Tetragonal LaCuGa6 from first principles

This crystal was built from LaAgGa6 (P4/mmm) by replacing Ag by Cu.

Method
We optimised the atoms and lattice with plane-wave r2SCAN, keeping the symmetry. For comparison we relaxed it with PBEsol and the machine-learned potential PET-OMAD-S.

Computing times, on virtual CPUs of a shared AMD EPYC server
Method | k-points | One run
r2SCAN | 9×9×5 | 51 s on 1 CPU
PBEsol | 9×9×5 | 29 s on 1 CPU
r2SCAN+SOC | 9×9×5 | 2.1 min on 12 CPUs
HSE06 | 7×7×4 | 62 s on 4 CPUs
HSE03 | 7×7×4 | 58 s on 4 CPUs
PET-OMAD-S | n/a | under 1 s on 1 CPU
One run is the wall time to compute the 8-atom cell from scratch, at fixed geometry with those k-points, plus any analysis of its bands, orbitals and charges, which differs between methods.

The resistivity is only the part that phonons cause in a perfect, ordered crystal, by the Boltzmann equation with harmonic phonons and no thermal expansion. In tests, half of 74 compounds measured 1.1 to 2 times r2SCAN's value, or 1.2 to 2.1 times PBEsol's, in part from their defects. A quarter measured more, carbides often several times as much, and a few about a third less than was computed. The mean over directions is the inverse of the mean conductivity, and is near a polycrystal's value. The density of states is a broadened average over interpolated bands, and can be 20% or more from the value at the Fermi level itself.

Structure
The crystal is tetragonal (P4/mmm). Its primitive cell in extended XYZ format, in Å:
8
Lattice="4.4089 0 0 0 4.4089 0 0 0 7.6354" pbc="T T T"
Ga 2.204 2.204 1.214
Ga 2.204 2.204 6.421
Ga 0 2.204 2.539
Ga 0 2.204 5.096
Ga 2.204 0 2.539
Ga 2.204 0 5.096
Cu 0 0 3.818
La 0 0 0

Properties
Property | r2SCAN | PBEsol | PET-OMAD-S
Formation energy (eV/atom) | −0.434 | −0.416 | −0.335
Volume per atom (Å³) | 18.55 | 18.17 | 18.24
Resistivity from phonons at 300 K (mean over directions), in μΩ cm | 18.5 | 16.8 | n/a
Bulk modulus (GPa) | n/a | 84 | 70
Density of states at E_F (states/eV per atom) | 0.21 | 0.22 | n/a
Shear modulus (GPa) | n/a | 46 | 25

It has no band gap in r2SCAN. It has none in HSE06 or HSE03 either.

Stability
At 0 K, r2SCAN finds no imaginary vibration in a supercell of 144 atoms.